Computed properties of Cu4SnBi10 (R3m)

Cu4SnBi10 was modelled from Cu4SnSb10 (R3m; itself made from Cu4SnP10 by substitution) by replacing Sb by Bi.

Method
GPAW relaxed the cell in PBE, with GPAW's PBE PAW data sets, plane waves to 550 eV, Gaussian smearing of 0.1 eV.

Computing times, on virtual CPUs of a shared server
Method | k-points | One run
PBE (GPAW) | 4×4×4 | 3.7 min on 8 CPUs
LAK (VASP) | 4×4×4 | not given
HSE06 (VASP) | 2×2×2 | not given
One run is the wall time to compute the 15-atom cell from scratch, at fixed geometry with those k-points, plus any analysis of its bands, orbitals and charges, which differs between methods.

The density of states is a broadened average over interpolated bands, and can be 20% or more from the value at the Fermi level itself. A review of the runs doubts the volume per atom, formation energy and density of states, as the cell's symmetry or starting geometry may have kept it from a lower structure.

Structure
The crystal is trigonal (R3m). Its primitive cell in extended XYZ format, in Å:
15
Lattice="4.637 2.6772 7.6652 -4.637 2.6772 7.6652 0 -5.3544 7.6652" pbc="T T T"
Cu 0 0 0.052
Cu 2.585 1.492 12.524
Cu 0 -2.985 12.524
Cu -2.585 1.492 12.524
Sn 0 0 9.314
Bi 0 -2.527 3.974
Bi -2.189 1.264 3.974
Bi 0 0 20.41
Bi 0 2.863 16.251
Bi -2.138 -1.234 7.493
Bi 2.189 1.264 3.974
Bi 2.48 -1.432 16.251
Bi -2.48 -1.432 16.251
Bi 2.138 -1.234 7.493
Bi 0 2.468 7.493

Properties
Property | PBE
Formation energy (eV/atom) | 0.291
Volume per atom (Å³) | 38.06
Density of states within 0.4 eV of E_F (states/eV per atom) | 0.29

It has no band gap in PBE, and the states at the Fermi level are mainly Bi p and Cu d. Local-orbital LDA in the program SIESTA disagrees on the formation energy, giving 0.512 eV/atom. The machine-learned potential MACE-MPA-0 has no result, as it relaxes the crystal to another structure.

Stability
At 0 K, local-orbital LDA in the program SIESTA finds a vibration that is very soft or unstable. In PBE it is unstable against its elements.